Relaxed structures: Ti2Mo5CrN8

Biaxial strain was applied to Ti2Mo5CrN8 in the (0001) plane. Positive strain is tensile. The atoms and the rest of the lattice relaxed, so that the only stress is the imposed one.

Ti2Mo5CrN8 (P3m1), +1% biaxial strain in the (0001) plane, relaxed in PBE (VASP):
{"group": "P3m1", "cell": {"a": 2.878, "c": 22.156}, "sites": [["Cr", "1a", 0, 0, 0.1212], ["Mo", "1a", 0, 0, 0.2418], ["Mo", "1a", 0, 0, 0.3704], ["Mo", "1a", 0, 0, 0.4989], ["Mo", "1a", 0, 0, 0.6272], ["Mo", "1a", 0, 0, 0.7564], ["N", "1b", "1/3", "2/3", 0.0647], ["N", "1b", "1/3", "2/3", 0.1783], ["N", "1b", "1/3", "2/3", 0.5648], ["N", "1b", "1/3", "2/3", 0.688], ["N", "1c", "2/3", "1/3", 0.3089], ["N", "1c", "2/3", "1/3", 0.4323], ["N", "1c", "2/3", "1/3", 0.819], ["N", "1c", "2/3", "1/3", 0.9436], ["Ti", "1a", 0, 0, 0.0031], ["Ti", "1a", 0, 0, 0.8815]]}

Ti2Mo5CrN8 (P3m1), +2% biaxial strain in the (0001) plane, relaxed in PBE (VASP):
{"group": "P3m1", "cell": {"a": 2.906, "c": 22.032}, "sites": [["Cr", "1a", 0, 0, 0.1215], ["Mo", "1a", 0, 0, 0.2418], ["Mo", "1a", 0, 0, 0.3705], ["Mo", "1a", 0, 0, 0.4989], ["Mo", "1a", 0, 0, 0.6271], ["Mo", "1a", 0, 0, 0.7562], ["N", "1b", "1/3", "2/3", 0.0642], ["N", "1b", "1/3", "2/3", 0.1785], ["N", "1b", "1/3", "2/3", 0.5646], ["N", "1b", "1/3", "2/3", 0.688], ["N", "1c", "2/3", "1/3", 0.309], ["N", "1c", "2/3", "1/3", 0.4323], ["N", "1c", "2/3", "1/3", 0.8189], ["N", "1c", "2/3", "1/3", 0.9437], ["Ti", "1a", 0, 0, 0.0033], ["Ti", "1a", 0, 0, 0.8815]]}

Ti2Mo5CrN8 (P3m1), +3% biaxial strain in the (0001) plane, relaxed in PBE (VASP):
{"group": "P3m1", "cell": {"a": 2.935, "c": 21.918}, "sites": [["Cr", "1a", 0, 0, 0.1216], ["Mo", "1a", 0, 0, 0.2417], ["Mo", "1a", 0, 0, 0.3706], ["Mo", "1a", 0, 0, 0.499], ["Mo", "1a", 0, 0, 0.6271], ["Mo", "1a", 0, 0, 0.7561], ["N", "1b", "1/3", "2/3", 0.0636], ["N", "1b", "1/3", "2/3", 0.1786], ["N", "1b", "1/3", "2/3", 0.5646], ["N", "1b", "1/3", "2/3", 0.6881], ["N", "1c", "2/3", "1/3", 0.309], ["N", "1c", "2/3", "1/3", 0.4324], ["N", "1c", "2/3", "1/3", 0.8188], ["N", "1c", "2/3", "1/3", 0.9438], ["Ti", "1a", 0, 0, 0.0034], ["Ti", "1a", 0, 0, 0.8816]]}

Ti2Mo5CrN8 (P3m1), +3% biaxial strain in the (0001) plane, other dimensions held, relaxed in PBE (VASP):
{"group": "P3m1", "cell": {"a": 2.935, "c": 22.278}, "sites": [["Cr", "1a", 0, 0, 0.1216], ["Mo", "1a", 0, 0, 0.2419], ["Mo", "1a", 0, 0, 0.3706], ["Mo", "1a", 0, 0, 0.4989], ["Mo", "1a", 0, 0, 0.6269], ["Mo", "1a", 0, 0, 0.7561], ["N", "1b", "1/3", "2/3", 0.0644], ["N", "1b", "1/3", "2/3", 0.1792], ["N", "1b", "1/3", "2/3", 0.5646], ["N", "1b", "1/3", "2/3", 0.6874], ["N", "1c", "2/3", "1/3", 0.3095], ["N", "1c", "2/3", "1/3", 0.4322], ["N", "1c", "2/3", "1/3", 0.8183], ["N", "1c", "2/3", "1/3", 0.9437], ["Ti", "1a", 0, 0, 0.0033], ["Ti", "1a", 0, 0, 0.8814]]}
